Relaxed structures: ZnTiO3

The amount of Hf in ZnTiO3 was varied, by putting it in place of one Zn atom in cells of 40 and 20 atoms. In each cell the atoms and the lattice relaxed.

Hf substituting for Zn in ZnTiO3 (R-3), 12.5% Hf, spin-polarized, relaxed in r2SCAN (VASP):
{"group": "R3", "cell": {"a": 10.214, "c": 13.995}, "sites": [["Hf", "3a", 0, 0, 0.1462], ["O", "9b", 0.0084, 0.6573, 0.7434], ["O", "9b", 0.0084, 0.1809, 0.0806], ["O", "9b", 0.0098, 0.1583, 0.7457], ["O", "9b", 0.0156, 0.3406, 0.5878], ["O", "9b", 0.0201, 0.8463, 0.5873], ["O", "9b", 0.1538, 0.1459, 0.2515], ["O", "9b", 0.1576, 0.6761, 0.5874], ["O", "9b", 0.1752, 0.4908, 0.0799], ["Ti", "3a", 0, 0, 0.36], ["Ti", "3a", 0, 0, 0.6502], ["Ti", "9b", 0.0032, 0.5014, 0.6484], ["Ti", "9b", 0.0035, 0.5025, 0.3486], ["Zn", "3a", 0, 0, 0.8598], ["Zn", "9b", 0.1674, 0.8315, 0.4712], ["Zn", "9b", 0.1712, 0.3425, 0.1963]]}

Hf substituting for Zn in ZnTiO3 (R-3), 12.5% Hf, spin-polarized, relaxed in PBEsol (VASP):
{"group": "R3", "cell": {"a": 10.173, "c": 13.976}, "sites": [["Hf", "3a", 0, 0, 0.145], ["O", "9b", 0.0075, 0.1799, 0.0784], ["O", "9b", 0.0094, 0.6856, 0.0779], ["O", "9b", 0.0098, 0.1587, 0.7466], ["O", "9b", 0.0161, 0.3423, 0.5883], ["O", "9b", 0.0214, 0.846, 0.5873], ["O", "9b", 0.1546, 0.1466, 0.2512], ["O", "9b", 0.1559, 0.6746, 0.5868], ["O", "9b", 0.1751, 0.4896, 0.0806], ["Ti", "3a", 0, 0, 0.3592], ["Ti", "3a", 0, 0, 0.6524], ["Ti", "9b", 0.0006, 0.5002, 0.6475], ["Ti", "9b", 0.0055, 0.5053, 0.3487], ["Zn", "3a", 0, 0, 0.8617], ["Zn", "9b", 0.1669, 0.8313, 0.4722], ["Zn", "9b", 0.1713, 0.3438, 0.1951]]}

Hf substituting for Zn in ZnTiO3 (R-3), 25% Hf, spin-polarized, relaxed in r2SCAN (VASP):
20
Lattice="-5.1487 0 0 2.5744 4.4589 0 2.5744 1.4863 -9.3403" pbc="T T T"
Ti 2.574 4.459 -9.154
O -0.706 1.623 -8.197
O 1.522 3.036 -8.197
O -0.816 4.259 -8.197
Zn -2.574 1.486 -7.515
Hf 0 2.973 -6.681
O 0.989 1.464 -5.775
O -1.801 2.87 -5.775
O 0.812 4.583 -5.775
Ti 2.574 4.459 -4.788
Ti -2.574 1.486 -4.387
O -0.874 1.352 -3.546
O 1.84 3.026 -3.546
O -0.967 4.54 -3.546
Zn 0 2.973 -2.7
Zn 2.574 4.459 -1.952
O 0.853 1.623 -1.107
O -1.595 2.909 -1.107
O 0.743 4.386 -1.107
Ti -2.574 1.486 -0.354

Hf substituting for Zn in ZnTiO3 (R-3), 25% Hf, spin-polarized, relaxed in PBEsol (VASP):
20
Lattice="-5.1047 0 0 2.5523 4.4208 0 2.5523 1.4736 -9.3869" pbc="T T T"
Ti 2.552 4.421 -9.212
O -0.687 1.577 -8.231
O 1.53 3.037 -8.231
O -0.843 4.227 -8.231
Zn -2.552 1.474 -7.532
Hf 0 2.947 -6.722
O 0.974 1.435 -5.812
O -1.797 2.86 -5.812
O 0.823 4.547 -5.812
Ti 2.552 4.421 -4.81
Ti -2.552 1.474 -4.426
O -0.853 1.327 -3.564
O 1.83 3.018 -3.564
O -0.977 4.496 -3.564
Zn 0 2.947 -2.723
Zn 2.552 4.421 -1.966
O 0.84 1.623 -1.111
O -1.567 2.882 -1.111
O 0.727 4.337 -1.111
Ti -2.552 1.474 -0.325
